BaAl2Se4 (I422)

This crystal was derived from CaAl2Se4 (I422) by replacing Ca by Ba.

Method
We optimised the atoms and lattice with plane-wave r2SCAN in VASP, keeping the symmetry. We then ran the hybrid HSE06 (VASP) on the result. For comparison we relaxed it with PBEsol (VASP).

Computing times, on virtual CPUs of a shared Intel Xeon server
Method | k-points | One run
r2SCAN (VASP) | 5×5×5 | not given
PBEsol (VASP) | 5×5×5 | not given
rSCAN (GPAW) | 5×5×5 | 2.3 min on 2 CPUs
TASK (GPAW) | 5×5×5 | 2 min on 2 CPUs
PBE0 (VASP) | 3×3×3 | not given
HSE06 (VASP) | 3×3×3 | not given
HSE06+BSE (VASP) | 6×6×6 | not given
One run is the wall time to compute the 7-atom cell from scratch, at fixed geometry with those k-points, plus any analysis of its bands, orbitals and charges, which differs between methods. The time of a method with +BSE in its name includes its semilocal bands and screening, but not the run whose gap it borrows.

For the thermal conductivity, force constants were fitted to randomly displaced supercells, with k-meshes of their own, for the phonons' Boltzmann equation with three-phonon, four-phonon and isotope scattering. The crystal is perfect, ordered and at its 0 K volume, and conduction and scattering by electrons are left out. With r2SCAN or PBEsol, half of about 90 measured crystals came within a fifth and nine in ten within a factor of 2, not counting the softest and most anharmonic, for which no value is given. Heat that tunnels between modes is added, by Wigner's formula. Where no program gave Born charges under r2SCAN, PBEsol's were used, which in eleven tests changed a value by up to 4%. A learned potential lacks long-range dipole forces, and is typically 10 to 25% from DFT.

Structure
data_BaAl2Se4
_symmetry_space_group_name_H-M 'I422'
_symmetry_Int_Tables_number 97
_cell_length_a 8.125
_cell_length_b 8.125
_cell_length_c 6.179
_cell_angle_alpha 90
_cell_angle_beta 90
_cell_angle_gamma 90
loop_
_atom_site_label
_atom_site_fract_x
_atom_site_fract_y
_atom_site_fract_z
Al1 0 0.5 0
Ba1 0 0 0
Se1 0.3404 0.1596 0.25

Properties
Method | Band gap (eV) | Formation energy (eV/atom) | Volume per atom (Å³) | Mean lattice thermal conductivity at 300 K (W/(m K))
r2SCAN | 3.67 | −1.525 | 29.13 | 2.48
HSE06 | 4.17 | n/a | n/a | n/a
PBEsol | 3.03 | −1.283 | 27.90 | 2.24

In r2SCAN the valence edge is mainly Se p. Excitons were added by the Bethe-Salpeter equation (HSE06+BSE, in VASP), on PBEsol bands moved rigidly to the gap of HSE06. The equation's k-mesh and limited bands can put its refractive index 5% off, or 10% near the absorption edge. HSE06's gap is often 1 to 3 eV too narrow in a wide-gap crystal, and about 1 eV in a thin film, which puts the excitons too low by as much, and an index up to 15% too high. In HSE06+BSE, the mean refractive index at 589 nm is 2.53.

Stability
At 0 K, r2SCAN finds no imaginary vibration at the zone centre.